Relaxed structures: Sn2Ge5Si5

In Sn2Ge5Si5, one Si atom in 10 (site 3 of 5) was replaced by P or Sb. All runs used one cell of 24 atoms, in which the atoms and the lattice relaxed.

P substituting for Si (site 3 of 5) in Sn2Ge5Si5 (Pm), 1 in 10, relaxed in PBEsol (GPAW):
24
Lattice="-7.0298 4.0479 0.0047 7.0298 4.0479 -0.0047 0.0066 -4.0479 -9.8877" pbc="T T T"
Ge -0.001 0.006 -9.879
Ge -0.001 4.042 -9.879
Ge -3.5 2.024 -9.84
Ge 3.524 2.024 -9.84
Si -0.038 -0.011 -7.477
Si -0.038 4.059 -7.477
Si -3.471 2.024 -7.441
Si 3.572 2.024 -7.426
Ge 1.176 -2.024 -6.773
Si -2.321 0.014 -6.764
Si 4.708 -0.014 -6.769
Ge 1.163 2.024 -6.788
Sn -2.363 -0.029 -4.159
Sn -2.363 4.077 -4.159
Sn -5.856 2.024 -4.134
Sn 1.209 2.024 -4.135
P -1.171 2.024 -3.194
Si -1.148 6.072 -3.153
Si -4.692 4.025 -3.123
Si 2.338 4.07 -3.128
Ge -1.179 2.024 -0.774
Ge -1.183 6.072 -0.763
Ge -4.684 4.05 -0.726
Ge 2.346 4.046 -0.731

Sb substituting for Si (site 3 of 5) in Sn2Ge5Si5 (Pm), 1 in 10, relaxed in PBEsol (GPAW):
24
Lattice="-7.0915 4.0805 0.0027 7.0915 4.0805 -0.0027 0.0038 -4.0805 -10.0031" pbc="T T T"
Ge -3.532 2.04 -9.953
Ge 3.515 2.04 -9.961
Ge 0.016 0.04 -9.949
Ge 0.016 4.041 -9.949
Si 3.579 2.04 -7.563
Si -0.029 0.004 -7.539
Si -3.509 2.04 -7.539
Si -0.029 4.077 -7.539
Si -2.355 -0.005 -6.892
Si 4.736 0.005 -6.895
Ge 1.191 2.04 -6.856
Ge 1.184 -2.04 -6.847
Sn -2.45 -0.138 -4.287
Sn -2.45 4.219 -4.287
Sn -5.913 2.04 -4.185
Sn 1.352 2.04 -4.226
Sb -1.183 2.04 -3.183
Si -4.731 4.052 -3.169
Si 2.361 4.109 -3.172
Si -1.164 6.121 -3.199
Ge -4.722 4.094 -0.755
Ge 2.369 4.067 -0.758
Ge -1.202 6.121 -0.784
Ge -1.185 2.04 -0.545
